Relaxed structures: Bi3RuFe2O9

In Bi3RuFe2O9, every Fe atom was replaced by Ti or Mn. Each began in the structure of Bi3RuFe2O9, and the atoms and the lattice relaxed within its symmetry.

Bi3RuFe2O9 (C2/m), spin-polarized, unstable to distortion according to a learned potential, relaxed in r2SCAN (VASP):
{"group": "C2/m", "cell": {"a": 5.658, "b": 5.627, "c": 11.946, "beta": 92.23}, "sites": [["Bi", "2a", 0, 0, 0], ["Bi", "4i", 0.0642, 0, 0.3198], ["Fe", "4i", 0.023, 0.5, 0.8372], ["O", "2b", 0, 0.5, 0], ["O", "4f", 0.25, 0.25, 0.5], ["O", "4i", 0.0544, 0.5, 0.6678], ["O", "8j", 0.1757, 0.2216, 0.1706], ["Ru", "2d", 0, 0.5, 0.5]]}

Bi3RuFe2O9 (C2/m), spin-polarized, unstable to distortion according to a learned potential, relaxed in PBEsol (VASP) (doubtful):
{"group": "C2/m", "cell": {"a": 5.583, "b": 5.405, "c": 11.662, "beta": 90.3}, "sites": [["Bi", "2a", 0, 0, 0], ["Bi", "4i", 0.0612, 0, 0.6806], ["Fe", "4i", 0.0138, 0.5, 0.1592], ["O", "2b", 0, 0.5, 0], ["O", "4f", 0.25, 0.25, 0.5], ["O", "4i", 0.0452, 0.5, 0.3289], ["O", "8j", 0.2192, 0.2379, 0.8371], ["Ru", "2d", 0, 0.5, 0.5]]}

Bi3RuTi2O9 (C2/m), unstable to distortion according to a learned potential, relaxed in PBEsol (VASP):
{"group": "C2/m", "cell": {"a": 5.894, "b": 5.396, "c": 11.69, "beta": 91.65}, "sites": [["Bi", "2a", 0, 0, 0], ["Bi", "4i", 0.0526, 0, 0.3413], ["O", "2b", 0, 0.5, 0], ["O", "4f", 0.25, 0.25, 0.5], ["O", "4i", 0.0721, 0.5, 0.6686], ["O", "8j", 0.1672, 0.2349, 0.1741], ["Ru", "2d", 0, 0.5, 0.5], ["Ti", "4i", 0.0478, 0.5, 0.838]]}

Bi3RuMn2O9 (C2/m), spin-polarized, unstable to distortion according to a learned potential, relaxed in PBEsol (VASP):
{"group": "C2/m", "cell": {"a": 5.643, "b": 5.456, "c": 11.68, "beta": 90.75}, "sites": [["Bi", "2a", 0, 0, 0], ["Bi", "4i", 0.0616, 0, 0.6727], ["Mn", "4i", 0.014, 0.5, 0.1627], ["O", "2b", 0, 0.5, 0], ["O", "4f", 0.25, 0.25, 0.5], ["O", "4i", 0.0477, 0.5, 0.3301], ["O", "8j", 0.2147, 0.2358, 0.8363], ["Ru", "2d", 0, 0.5, 0.5]]}
